Relaxed structures: C22H14N2O2S

Biaxial strain was applied to C22H14N2O2S in the (100) plane. Positive strain is tensile. The atoms and the rest of the lattice relaxed, so that the only stress is the imposed one.

C22H14N2O2S (C2/c), relaxed in r2SCAN+D3(BJ):
{"group": "C2/c", "cell": {"a": 19.045, "b": 10.902, "c": 8.418, "beta": 105.8}, "sites": [["C", "8f", 0.0418, 0.1542, 0.7802], ["C", "8f", 0.0576, 0.3456, 0.9311], ["C", "8f", 0.0846, 0.2647, 0.8349], ["C", "8f", 0.0999, 0.4433, 0.0133], ["C", "8f", 0.1554, 0.2837, 0.8119], ["C", "8f", 0.169, 0.4612, 0.9978], ["C", "8f", 0.1851, 0.2092, 0.7095], ["C", "8f", 0.1981, 0.3834, 0.8975], ["C", "8f", 0.202, 0.1755, 0.2132], ["C", "8f", 0.2302, 0.0996, 0.1159], ["C", "8f", 0.2451, 0.2709, 0.3017], ["H", "8f", 0.0049, 0.3282, 0.9518], ["H", "8f", 0.0787, 0.4981, 0.5932], ["H", "8f", 0.1467, 0.1627, 0.2206], ["H", "8f", 0.1527, 0.135, 0.6419], ["H", "8f", 0.1972, 0.0273, 0.0443], ["H", "8f", 0.203, 0.4661, 0.5656], ["H", "8f", 0.2225, 0.3301, 0.3781], ["N", "8f", 0.0695, 0.0457, 0.7937], ["O", "8f", 0.0016, 0.1226, 0.3965], ["S", "4e", 0, 0.0543, 0.25]]}

C22H14N2O2S (C2/c), relaxed in rVV10:
{"group": "C2/c", "cell": {"a": 19.026, "b": 10.922, "c": 8.458, "beta": 105.96}, "sites": [["C", "8f", 0.042, 0.1541, 0.7809], ["C", "8f", 0.0576, 0.347, 0.9314], ["C", "8f", 0.0848, 0.2654, 0.8355], ["C", "8f", 0.1001, 0.4458, 0.0125], ["C", "8f", 0.1561, 0.2847, 0.8121], ["C", "8f", 0.1698, 0.4637, 0.997], ["C", "8f", 0.186, 0.2099, 0.7097], ["C", "8f", 0.1992, 0.3852, 0.8975], ["C", "8f", 0.2003, 0.1742, 0.213], ["C", "8f", 0.2286, 0.0979, 0.1158], ["C", "8f", 0.2438, 0.2701, 0.3016], ["H", "8f", 0.0047, 0.3296, 0.9528], ["H", "8f", 0.0786, 0.4948, 0.5917], ["H", "8f", 0.1445, 0.1614, 0.2204], ["H", "8f", 0.1534, 0.1352, 0.6421], ["H", "8f", 0.1952, 0.0253, 0.0441], ["H", "8f", 0.2039, 0.4626, 0.5642], ["H", "8f", 0.221, 0.3295, 0.3783], ["N", "8f", 0.0708, 0.0453, 0.7952], ["O", "8f", 0.0016, 0.1258, 0.3979], ["S", "4e", 0, 0.0567, 0.25]]}

C22H14N2O2S (C2/c), relaxed in r2SCAN+D4:
{"group": "C2/c", "cell": {"a": 19.059, "b": 10.931, "c": 8.454, "beta": 105.84}, "sites": [["C", "8f", 0.0418, 0.1544, 0.7803], ["C", "8f", 0.0575, 0.3451, 0.9307], ["C", "8f", 0.0845, 0.2646, 0.8349], ["C", "8f", 0.0998, 0.4427, 0.0125], ["C", "8f", 0.1553, 0.2836, 0.8121], ["C", "8f", 0.1689, 0.4606, 0.9971], ["C", "8f", 0.185, 0.2094, 0.7101], ["C", "8f", 0.1979, 0.3831, 0.8973], ["C", "8f", 0.2024, 0.1753, 0.2132], ["C", "8f", 0.2305, 0.0998, 0.1162], ["C", "8f", 0.2454, 0.2705, 0.3012], ["H", "8f", 0.0049, 0.3278, 0.9512], ["H", "8f", 0.0785, 0.4989, 0.592], ["H", "8f", 0.1471, 0.1623, 0.2207], ["H", "8f", 0.1527, 0.1353, 0.6428], ["H", "8f", 0.1976, 0.0275, 0.0451], ["H", "8f", 0.2027, 0.4667, 0.5645], ["H", "8f", 0.2228, 0.3295, 0.3775], ["N", "8f", 0.0695, 0.0462, 0.7938], ["O", "8f", 0.0014, 0.1217, 0.3958], ["S", "4e", 0, 0.0537, 0.25]]}

C22H14N2O2S (C2/c), -0.8% biaxial strain in the (100) plane, relaxed in r2SCAN+D3(BJ):
{"group": "C2/c", "cell": {"a": 19.14, "b": 10.822, "c": 8.346, "beta": 105.69}, "sites": [["C", "8f", 0.0416, 0.1541, 0.7799], ["C", "8f", 0.0575, 0.3471, 0.9314], ["C", "8f", 0.0843, 0.2653, 0.8344], ["C", "8f", 0.0998, 0.4454, 0.0142], ["C", "8f", 0.1549, 0.2839, 0.8113], ["C", "8f", 0.1687, 0.4627, 0.9987], ["C", "8f", 0.1844, 0.2085, 0.7083], ["C", "8f", 0.1976, 0.384, 0.8978], ["C", "8f", 0.203, 0.1763, 0.2131], ["C", "8f", 0.2309, 0.0996, 0.1151], ["C", "8f", 0.246, 0.272, 0.3024], ["H", "8f", 0.0051, 0.3299, 0.9525], ["H", "8f", 0.0787, 0.4954, 0.5947], ["H", "8f", 0.1478, 0.1639, 0.2203], ["H", "8f", 0.1521, 0.134, 0.64], ["H", "8f", 0.198, 0.0271, 0.0427], ["H", "8f", 0.2026, 0.4642, 0.5671], ["H", "8f", 0.2235, 0.332, 0.3792], ["N", "8f", 0.0692, 0.0447, 0.7931], ["O", "8f", 0.0018, 0.1248, 0.3978], ["S", "4e", 0, 0.0559, 0.25]]}

C22H14N2O2S (C2/c), -0.8% biaxial strain in the (100) plane, relaxed in rVV10:
{"group": "C2/c", "cell": {"a": 19.165, "b": 10.835, "c": 8.389, "beta": 106.04}, "sites": [["C", "8f", 0.0418, 0.153, 0.7807], ["C", "8f", 0.0578, 0.3481, 0.9314], ["C", "8f", 0.0845, 0.2651, 0.835], ["C", "8f", 0.1003, 0.4476, 0.0126], ["C", "8f", 0.1552, 0.2839, 0.8112], ["C", "8f", 0.1695, 0.4647, 0.9971], ["C", "8f", 0.1845, 0.2079, 0.7079], ["C", "8f", 0.1984, 0.3848, 0.8971], ["C", "8f", 0.2021, 0.1763, 0.2143], ["C", "8f", 0.2298, 0.0991, 0.116], ["C", "8f", 0.2457, 0.2726, 0.3034], ["H", "8f", 0.0053, 0.3311, 0.9532], ["H", "8f", 0.0792, 0.4919, 0.592], ["H", "8f", 0.1467, 0.1639, 0.2221], ["H", "8f", 0.1518, 0.1328, 0.6397], ["H", "8f", 0.1963, 0.0263, 0.0436], ["H", "8f", 0.2037, 0.4615, 0.5648], ["H", "8f", 0.2234, 0.3328, 0.3807], ["N", "8f", 0.0703, 0.0434, 0.7953], ["O", "8f", 0.0017, 0.1291, 0.3991], ["S", "4e", 0, 0.0594, 0.25]]}

C22H14N2O2S (C2/c), -0.8% biaxial strain in the (100) plane, relaxed in r2SCAN+D4:
{"group": "C2/c", "cell": {"a": 19.156, "b": 10.846, "c": 8.384, "beta": 105.69}, "sites": [["C", "8f", 0.0416, 0.1542, 0.7799], ["C", "8f", 0.0575, 0.3465, 0.9311], ["C", "8f", 0.0842, 0.2651, 0.8345], ["C", "8f", 0.0996, 0.4446, 0.0137], ["C", "8f", 0.1547, 0.2838, 0.8115], ["C", "8f", 0.1684, 0.4621, 0.9981], ["C", "8f", 0.1843, 0.2087, 0.7089], ["C", "8f", 0.1973, 0.3837, 0.8976], ["C", "8f", 0.2034, 0.176, 0.2131], ["C", "8f", 0.2313, 0.0997, 0.1155], ["C", "8f", 0.2463, 0.2716, 0.3021], ["H", "8f", 0.0051, 0.3293, 0.952], ["H", "8f", 0.0786, 0.4964, 0.5939], ["H", "8f", 0.1483, 0.1634, 0.2205], ["H", "8f", 0.152, 0.1343, 0.6408], ["H", "8f", 0.1986, 0.0272, 0.0435], ["H", "8f", 0.2022, 0.4649, 0.5661], ["H", "8f", 0.2238, 0.3312, 0.3788], ["N", "8f", 0.0691, 0.0451, 0.7932], ["O", "8f", 0.0017, 0.124, 0.3971], ["S", "4e", 0, 0.0554, 0.25]]}

C22H14N2O2S (C2/c), +0.8% biaxial strain in the (100) plane, relaxed in r2SCAN+D3(BJ):
{"group": "C2/c", "cell": {"a": 19.048, "b": 10.996, "c": 8.481, "beta": 106.45}, "sites": [["C", "8f", 0.0419, 0.1532, 0.7809], ["C", "8f", 0.058, 0.3435, 0.9303], ["C", "8f", 0.0848, 0.263, 0.8352], ["C", "8f", 0.1004, 0.4413, 0.0107], ["C", "8f", 0.1553, 0.2823, 0.8118], ["C", "8f", 0.1693, 0.4594, 0.9948], ["C", "8f", 0.1846, 0.2081, 0.7104], ["C", "8f", 0.1981, 0.382, 0.8957], ["C", "8f", 0.2027, 0.176, 0.2149], ["C", "8f", 0.2304, 0.1005, 0.1186], ["C", "8f", 0.2459, 0.2714, 0.3017], ["H", "8f", 0.0055, 0.3261, 0.9511], ["H", "8f", 0.0793, 0.4998, 0.0895], ["H", "8f", 0.1475, 0.1628, 0.223], ["H", "8f", 0.1521, 0.1339, 0.644], ["H", "8f", 0.1974, 0.0281, 0.0485], ["H", "8f", 0.2033, 0.4677, 0.5612], ["H", "8f", 0.2236, 0.3303, 0.3776], ["N", "8f", 0.0698, 0.0456, 0.7949], ["O", "8f", 0.0016, 0.1213, 0.3955], ["S", "4e", 0, 0.0537, 0.25]]}

C22H14N2O2S (C2/c), +0.8% biaxial strain in the (100) plane, relaxed in rVV10:
{"group": "C2/c", "cell": {"a": 19.048, "b": 11.009, "c": 8.526, "beta": 106.91}, "sites": [["C", "8f", 0.0422, 0.1527, 0.2819], ["C", "8f", 0.0586, 0.3452, 0.4303], ["C", "8f", 0.0851, 0.2635, 0.3358], ["C", "8f", 0.1013, 0.4443, 0.5089], ["C", "8f", 0.1559, 0.2828, 0.3115], ["C", "8f", 0.1706, 0.4622, 0.4926], ["C", "8f", 0.1849, 0.2079, 0.2099], ["C", "8f", 0.1993, 0.3834, 0.3945], ["C", "8f", 0.2014, 0.176, 0.7163], ["C", "8f", 0.2288, 0.0996, 0.62], ["C", "8f", 0.2453, 0.272, 0.8027], ["H", "8f", 0.006, 0.328, 0.4522], ["H", "8f", 0.0803, 0.4959, 0.0867], ["H", "8f", 0.1459, 0.1631, 0.7247], ["H", "8f", 0.1519, 0.1331, 0.1438], ["H", "8f", 0.195, 0.0268, 0.5502], ["H", "8f", 0.205, 0.464, 0.0581], ["H", "8f", 0.2233, 0.3314, 0.8788], ["N", "8f", 0.0711, 0.0449, 0.2975], ["O", "8f", 0.0014, 0.125, 0.8967], ["S", "4e", 0, 0.0565, 0.75]]}

C22H14N2O2S (C2/c), +0.8% biaxial strain in the (100) plane, relaxed in r2SCAN+D4:
{"group": "C2/c", "cell": {"a": 19.065, "b": 11.021, "c": 8.52, "beta": 106.48}, "sites": [["C", "8f", 0.0419, 0.1533, 0.281], ["C", "8f", 0.0579, 0.3429, 0.4299], ["C", "8f", 0.0847, 0.2627, 0.3353], ["C", "8f", 0.1002, 0.4405, 0.5102], ["C", "8f", 0.1552, 0.2821, 0.3121], ["C", "8f", 0.1691, 0.4587, 0.4943], ["C", "8f", 0.1845, 0.2083, 0.2111], ["C", "8f", 0.1979, 0.3816, 0.3956], ["C", "8f", 0.2031, 0.1757, 0.7149], ["C", "8f", 0.2308, 0.1007, 0.6188], ["C", "8f", 0.2462, 0.271, 0.8013], ["H", "8f", 0.0055, 0.3255, 0.4505], ["H", "8f", 0.0792, 0.4988, 0.5886], ["H", "8f", 0.148, 0.1623, 0.7232], ["H", "8f", 0.1521, 0.1341, 0.1451], ["H", "8f", 0.1979, 0.0282, 0.5492], ["H", "8f", 0.203, 0.4684, 0.0603], ["H", "8f", 0.2239, 0.3295, 0.8771], ["N", "8f", 0.0697, 0.0459, 0.2952], ["O", "8f", 0.0014, 0.1206, 0.8947], ["S", "4e", 0, 0.0532, 0.75]]}

C22H14N2O2S (C2/c), +1.6% biaxial strain in the (100) plane, relaxed in r2SCAN+D3(BJ):
{"group": "C2/c", "cell": {"a": 18.999, "b": 11.083, "c": 8.549, "beta": 106.83}, "sites": [["C", "8f", 0.0421, 0.1527, 0.2813], ["C", "8f", 0.0583, 0.3417, 0.4295], ["C", "8f", 0.085, 0.2618, 0.3355], ["C", "8f", 0.1008, 0.4392, 0.5089], ["C", "8f", 0.1556, 0.2813, 0.312], ["C", "8f", 0.1698, 0.4576, 0.4928], ["C", "8f", 0.1848, 0.2077, 0.2112], ["C", "8f", 0.1985, 0.3807, 0.3946], ["C", "8f", 0.2024, 0.1762, 0.7161], ["C", "8f", 0.2301, 0.1013, 0.6204], ["C", "8f", 0.2458, 0.2714, 0.8016], ["H", "8f", 0.0057, 0.3243, 0.4501], ["H", "8f", 0.0798, 0.4974, 0.5868], ["H", "8f", 0.1473, 0.1626, 0.7247], ["H", "8f", 0.1522, 0.1337, 0.1459], ["H", "8f", 0.1969, 0.029, 0.5516], ["H", "8f", 0.2039, 0.4697, 0.0584], ["H", "8f", 0.2236, 0.3298, 0.8771], ["N", "8f", 0.0701, 0.0459, 0.2958], ["O", "8f", 0.0015, 0.1197, 0.8944], ["S", "4e", 0, 0.0526, 0.75]]}

C22H14N2O2S (C2/c), +1.6% biaxial strain in the (100) plane, relaxed in rVV10:
{"group": "C2/c", "cell": {"a": 18.992, "b": 11.097, "c": 8.594, "beta": 107.27}, "sites": [["C", "8f", 0.0424, 0.1524, 0.2823], ["C", "8f", 0.059, 0.3435, 0.4296], ["C", "8f", 0.0854, 0.2624, 0.336], ["C", "8f", 0.1019, 0.4421, 0.5073], ["C", "8f", 0.1562, 0.2818, 0.3115], ["C", "8f", 0.1712, 0.4602, 0.4907], ["C", "8f", 0.1851, 0.2075, 0.2106], ["C", "8f", 0.1999, 0.3821, 0.3933], ["C", "8f", 0.201, 0.1763, 0.7177], ["C", "8f", 0.2283, 0.1005, 0.622], ["C", "8f", 0.2451, 0.272, 0.8028], ["H", "8f", 0.0063, 0.3263, 0.4514], ["H", "8f", 0.081, 0.4984, 0.0844], ["H", "8f", 0.1456, 0.1631, 0.7266], ["H", "8f", 0.152, 0.1329, 0.1455], ["H", "8f", 0.1944, 0.0278, 0.5535], ["H", "8f", 0.2057, 0.4662, 0.0554], ["H", "8f", 0.2233, 0.331, 0.8785], ["N", "8f", 0.0714, 0.0454, 0.2984], ["O", "8f", 0.0013, 0.1232, 0.8956], ["S", "4e", 0, 0.0553, 0.75]]}

C22H14N2O2S (C2/c), +1.6% biaxial strain in the (100) plane, relaxed in r2SCAN+D4:
{"group": "C2/c", "cell": {"a": 19.018, "b": 11.108, "c": 8.588, "beta": 106.85}, "sites": [["C", "8f", 0.0421, 0.1527, 0.2814], ["C", "8f", 0.0582, 0.3411, 0.4292], ["C", "8f", 0.085, 0.2615, 0.3356], ["C", "8f", 0.1006, 0.4384, 0.5083], ["C", "8f", 0.1555, 0.281, 0.3123], ["C", "8f", 0.1695, 0.4569, 0.4923], ["C", "8f", 0.1846, 0.2078, 0.2119], ["C", "8f", 0.1983, 0.3803, 0.3944], ["C", "8f", 0.2029, 0.176, 0.7161], ["C", "8f", 0.2305, 0.1015, 0.6207], ["C", "8f", 0.2461, 0.2711, 0.8011], ["H", "8f", 0.0057, 0.3238, 0.4495], ["H", "8f", 0.0796, 0.4964, 0.5858], ["H", "8f", 0.1478, 0.1622, 0.7248], ["H", "8f", 0.1521, 0.1338, 0.1469], ["H", "8f", 0.1975, 0.0292, 0.5522], ["H", "8f", 0.2035, 0.4704, 0.0574], ["H", "8f", 0.224, 0.3291, 0.8765], ["N", "8f", 0.07, 0.0462, 0.2961], ["O", "8f", 0.0013, 0.119, 0.8936], ["S", "4e", 0, 0.0521, 0.75]]}

C22H14N2O2S (C2/c), +1.6% biaxial strain in the (100) plane, other dimensions held, relaxed in r2SCAN+D3(BJ):
{"group": "C2/c", "cell": {"a": 19.08, "b": 11.083, "c": 8.55, "beta": 106.16}, "sites": [["C", "8f", 0.0418, 0.1531, 0.281], ["C", "8f", 0.0578, 0.3419, 0.4292], ["C", "8f", 0.0846, 0.2619, 0.335], ["C", "8f", 0.1001, 0.4388, 0.509], ["C", "8f", 0.1551, 0.2809, 0.3117], ["C", "8f", 0.1689, 0.4568, 0.4929], ["C", "8f", 0.1845, 0.2073, 0.2109], ["C", "8f", 0.1977, 0.38, 0.3943], ["C", "8f", 0.2033, 0.1771, 0.7169], ["C", "8f", 0.2311, 0.1024, 0.6209], ["C", "8f", 0.2463, 0.2721, 0.8022], ["H", "8f", 0.0053, 0.3249, 0.4497], ["H", "8f", 0.079, 0.497, 0.5871], ["H", "8f", 0.1484, 0.1638, 0.7258], ["H", "8f", 0.1523, 0.1335, 0.1457], ["H", "8f", 0.1982, 0.0303, 0.552], ["H", "8f", 0.2028, 0.4709, 0.0586], ["H", "8f", 0.224, 0.3304, 0.8778], ["N", "8f", 0.0696, 0.0463, 0.2952], ["O", "8f", 0.0009, 0.1193, 0.894], ["S", "4e", 0, 0.0523, 0.75]]}

C22H14N2O2S (C2/c), +1.6% biaxial strain in the (100) plane, other dimensions held, relaxed in rVV10:
{"group": "C2/c", "cell": {"a": 19.054, "b": 11.097, "c": 8.594, "beta": 106.17}, "sites": [["C", "8f", 0.042, 0.1527, 0.2816], ["C", "8f", 0.058, 0.3431, 0.4296], ["C", "8f", 0.0849, 0.2623, 0.3355], ["C", "8f", 0.1005, 0.4409, 0.5083], ["C", "8f", 0.1558, 0.2814, 0.3115], ["C", "8f", 0.1699, 0.4587, 0.492], ["C", "8f", 0.1853, 0.2074, 0.2106], ["C", "8f", 0.1989, 0.3811, 0.3938], ["C", "8f", 0.2016, 0.1767, 0.7178], ["C", "8f", 0.2294, 0.1015, 0.6216], ["C", "8f", 0.245, 0.2721, 0.803], ["H", "8f", 0.0052, 0.3262, 0.4509], ["H", "8f", 0.0792, 0.4998, 0.5859], ["H", "8f", 0.1463, 0.1634, 0.7271], ["H", "8f", 0.1528, 0.1331, 0.1454], ["H", "8f", 0.196, 0.0292, 0.5528], ["H", "8f", 0.204, 0.4683, 0.0572], ["H", "8f", 0.2227, 0.3307, 0.8791], ["N", "8f", 0.0708, 0.0457, 0.2969], ["O", "8f", 0.0005, 0.1229, 0.8951], ["S", "4e", 0, 0.055, 0.75]]}

C22H14N2O2S (C2/c), +1.6% biaxial strain in the (100) plane, other dimensions held, relaxed in r2SCAN+D4:
{"group": "C2/c", "cell": {"a": 19.103, "b": 11.108, "c": 8.589, "beta": 106.17}, "sites": [["C", "8f", 0.0418, 0.1529, 0.281], ["C", "8f", 0.0576, 0.341, 0.429], ["C", "8f", 0.0845, 0.2615, 0.3352], ["C", "8f", 0.0998, 0.4377, 0.5087], ["C", "8f", 0.1549, 0.2806, 0.312], ["C", "8f", 0.1685, 0.4559, 0.4926], ["C", "8f", 0.1843, 0.2074, 0.2116], ["C", "8f", 0.1973, 0.3795, 0.3944], ["C", "8f", 0.2039, 0.1768, 0.7166], ["C", "8f", 0.2317, 0.1025, 0.6208], ["C", "8f", 0.2467, 0.2716, 0.8017], ["H", "8f", 0.0051, 0.324, 0.4492], ["H", "8f", 0.0786, 0.4955, 0.5865], ["H", "8f", 0.1491, 0.163, 0.7257], ["H", "8f", 0.1522, 0.1337, 0.1466], ["H", "8f", 0.199, 0.0305, 0.5524], ["H", "8f", 0.2022, 0.4718, 0.058], ["H", "8f", 0.2244, 0.3295, 0.8773], ["N", "8f", 0.0695, 0.0464, 0.2953], ["O", "8f", 0.0008, 0.1188, 0.8933], ["S", "4e", 0, 0.052, 0.75]]}
